Computed properties of In6Ga2Te6SeS (P1)

In6Ga2Te6SeS was built from In3GaTe3Se (Cm; itself made from InTe by substitution) by replacing 50% of the Se by S in an ordered pattern.

Method
We optimised the atoms and lattice with plane-wave PBEsol in GPAW. For comparison we relaxed it with the machine-learned potential PET-MAD-S 1.6.

Computing times, on virtual CPUs of a shared Intel Xeon server
Method | k-points | One run
PBEsol (GPAW) | 4×4×4 | 3.8 min on 8 CPUs
r2SCAN (VASP) | 4×4×4 | not given
PET-MAD-S 1.6 | n/a | under 1 s on 1 CPU
One run is the wall time to compute the 16-atom cell from scratch, at fixed geometry with those k-points, plus any analysis of its bands, orbitals and charges, which differs between methods.

The formation energy's elemental references include the S8 molecule. The density of states is a broadened average over interpolated bands, and can be 20% or more from the value at the Fermi level itself.

Structure
The crystal is triclinic (P1). Its primitive cell in fractional coordinates:
a, b, c = 7.301, 8.381, 8.41 Å; α, β, γ = 60.63°, 90.11°, 106.87°
Ga 0.5217 0.4911 0.7459
Ga 0.5177 0.0019 0.2356
S 0.7475 0.2524 0.8745
Se 0.7448 0.7499 0.3795
In 0.9659 0.0023 0.0099
In 0.9684 0.493 0.5213
In 0.0042 0.4944 0.9895
In 0.0107 0.9964 0.4928
In 0.4988 0.5077 0.2555
In 0.5054 0.0119 0.7613
Te 0.7477 0.7463 0.8706
Te 0.7492 0.2469 0.3721
Te 0.2469 0.754 0.1291
Te 0.2475 0.2542 0.6294
Te 0.261 0.2487 0.116
Te 0.2625 0.7488 0.617

Properties
Formation energy (eV/atom): PBEsol gives −0.296, PET-MAD-S 1.6 gives −0.389
Volume per atom (Å³): PBEsol gives 26.44, PET-MAD-S 1.6 gives 27.63
Bulk modulus (GPa): PET-MAD-S 1.6 gives 38
Density of states within 0.4 eV of E_F (states/eV per atom): PBEsol gives 0.40

It has no band gap in PBEsol.

Stability
At 0 K, PET-MAD-S 1.6 finds no imaginary vibration at the zone centre.